Relaxed structures: KYCo2O6

In KYCo2O6, every Y atom was replaced by Sc, Pr or Gd. Each began in the structure of KYCo2O6, and the atoms and the lattice relaxed within its symmetry.

KScCo2O6 (P4/mmm), held on the lattice of KYCo2O6, spin-polarized, relaxed in PBEsol (VASP):
{"group": "P4/mmm", "cell": {"a": 5.4, "c": 3.568}, "sites": [["Co", "2f", 0, 0.5, 0], ["K", "1d", 0.5, 0.5, 0.5], ["O", "2e", 0, 0.5, 0.5], ["O", "4j", 0.2121, 0.2121, 0], ["Sc", "1b", 0, 0, 0.5]]}
